Computed properties of Mg6AuAg (I4/mmm)

This crystal was built from Mg6RhAg (I4/mmm) by replacing Rh by Au.

Our DFT code relaxed the cell in r2SCAN, with our DFT code's soft PAW datasets, plane waves to 500 eV, Gaussian smearing of 0.1 eV. A copy was also relaxed with the hybrid HSE06 (our DFT code), PBEsol (our DFT code) and the machine-learned potential PET-OMat-S.

Computing times, on virtual CPUs of a shared AMD EPYC server
Method | k-points | One run
r2SCAN (our DFT code) | 8×8×8 | 41 s on 1 CPU
r2SCAN (VASP) | 8×8×8 | not given
PBEsol (our DFT code) | 8×8×8 | 35 s on 1 CPU
MN12-L (VASP) | 8×8×8 | not given
r2SCAN+rVV10 (VASP) | 8×8×8 | not given
HISS+SOC (our DFT code) | 7×7×7 | 2.3 min on 16 CPUs
HSE06 (our DFT code) | 7×7×7 | 36 s on 8 CPUs
PET-OMat-S | n/a | under 1 s on 1 CPU
One run is the wall time to compute the 8-atom cell from scratch, at fixed geometry with those k-points, plus any analysis of its bands, orbitals and charges, which differs between methods.

HSE06 tends to make a metal's bands too wide and its moments too large, so a GGA is often nearer to measurement. The density of states is a broadened average over interpolated bands, and can be 20% or more from the value at the Fermi level itself.

Property | r2SCAN | HSE06 | PBEsol | PET-OMat-S
Formation energy (eV/atom) | −0.217 | −0.212 | −0.219 | −0.224
Volume per atom (Å³) | 19.82 | 20.13 | 19.68 | 20.13
Bulk modulus (GPa) | n/a | n/a | 50 | 46
Density of states at E_F (states/eV per atom) | 0.29 | 0.28 | 0.32 | n/a
Shear modulus (GPa) | n/a | n/a | 22 | 20
Debye temperature from elasticity (K) | n/a | n/a | 265 | 254
Highest phonon at Γ (cm⁻¹) | n/a | 251 | 257 | 249

It has no band gap in r2SCAN. It has none in HISS+SOC or HSE06 either.

At 0 K, PBEsol finds no imaginary vibration at the zone centre, though PET-OMat-S finds it unstable, with imaginary vibration in a supercell of 64 atoms (down to 35i cm⁻¹).

{"space_group": "I4/mmm (No. 139)", "abc_angstrom": [4.797, 4.797, 13.782], "angles": [90, 90, 90], "sites": [["Mg", "4e", 0, 0, 0.2493], ["Mg", "8g", 0, 0.5, 0.1098], ["Au", "2a", 0, 0, 0], ["Ag", "2b", 0, 0, 0.5]]}